Relaxed structures: BeZn2S2Te

One point defect at a time was put into BeZn2S2Te: Te-on-S antisite (next to 4 Zn); Zn vacancy (next to 4 S); Te vacancy. The perfect cell has 30 atoms. Its lattice was held, and the atoms relaxed.

A neutral Te-on-S antisite (next to 4 Zn) in BeZn2S2Te (Imm2), 30-atom cell, relaxed in PBE (VASP):
30
Lattice="3.9182 7.7477 0 7.8363 -3.8739 0 -1.9591 5.8108 -8.2948" pbc="T T T"
Te -0.008 5.842 -7.128
Te 3.953 5.83 -7.127
Te 7.836 5.811 -7.11
Te 3.884 9.666 -7.127
Te 7.844 9.653 -7.128
Zn -0.233 3.881 -5.478
Zn 4.151 3.867 -5.478
Zn 7.903 3.876 -5.369
Zn 3.918 7.748 -5.368
Zn 7.769 7.745 -5.369
Te 1.959 3.874 -4.08
S 5.782 0.021 -4.025
S 5.972 3.853 -4.025
S 5.848 7.679 -4.024
S 1.989 7.817 -4.024
Zn 5.877 1.937 -2.661
Zn 5.881 5.771 -2.666
Zn 9.791 5.851 -2.666
Zn 1.948 1.779 -2.572
Zn 1.97 5.969 -2.572
S 7.803 -1.943 -1.296
S 3.93 1.889 -1.296
S 7.824 1.985 -1.296
S 3.951 5.817 -1.296
S 7.836 5.811 -1.313
Be 7.851 0.028 -0.251
Be 3.904 3.845 -0.251
Be 3.933 -0.032 -0.224
Be 7.821 3.906 -0.224
Be 3.918 7.748 -0.243

A neutral Zn vacancy (next to 4 S) in BeZn2S2Te (Imm2), 30-atom cell, relaxed in PBE (VASP):
29
Lattice="3.9182 7.7477 0 7.8363 -3.8739 0 -1.9591 5.8108 -8.2948" pbc="T T T"
Te 0 5.833 -7.11
Te 3.919 5.789 -7.11
Te 7.831 5.833 -7.149
Te 3.918 9.685 -7.118
Te 7.842 9.662 -7.149
Zn 3.844 3.842 -5.252
Zn 0.077 3.865 -5.26
Zn 7.911 3.906 -5.252
Zn 7.836 7.748 -5.284
Zn 3.842 7.757 -5.26
S 5.877 3.874 -4.051
S 5.886 0.018 -4.033
S 1.959 3.917 -3.975
S 1.959 7.705 -3.975
S 5.868 7.73 -4.033
Zn 1.946 1.979 -2.722
Zn 9.808 5.769 -2.722
Zn 5.907 1.954 -2.629
Zn 5.848 5.794 -2.629
S 7.836 -1.937 -1.337
S 3.899 1.942 -1.338
S 7.815 1.934 -1.34
S 3.939 5.813 -1.34
S 7.856 5.806 -1.338
Be 3.918 0 -0.293
Be 7.815 0.07 -0.333
Be 7.822 3.791 -0.323
Be 3.933 3.956 -0.323
Be 3.939 7.678 -0.333

A neutral Te vacancy in BeZn2S2Te (Imm2), 30-atom cell, relaxed in PBE (VASP):
29
Lattice="3.9182 7.7477 0 7.8363 -3.8739 0 -1.9591 5.8108 -8.2948" pbc="T T T"
Te 3.927 2.238 -7.005
Te 0.028 5.756 -7.02
Te 7.808 5.865 -7.02
Te 3.91 9.384 -7.005
Zn 3.918 4.589 -5.55
Zn 3.919 7.032 -5.55
Zn 0.034 3.688 -5.35
Zn 7.836 3.874 -5.262
Zn 7.802 7.933 -5.35
S 5.877 0 -4.048
S 1.98 3.886 -4.038
S 5.855 3.89 -4.007
S 1.981 7.732 -4.007
S 5.857 7.736 -4.038
Zn 1.959 1.937 -2.76
Zn 5.884 1.939 -2.708
Zn 1.961 5.804 -2.676
Zn 5.875 5.818 -2.676
Zn 9.789 5.809 -2.708
S 7.838 -1.895 -1.307
S 3.916 1.895 -1.307
S 7.826 1.913 -1.275
S 3.918 5.811 -1.254
S 7.847 5.834 -1.275
Be 3.601 -0.006 -0.474
Be 8.154 0.006 -0.474
Be 3.927 3.87 -0.161
Be 3.909 7.752 -0.161
Be 7.836 3.874 -0.116
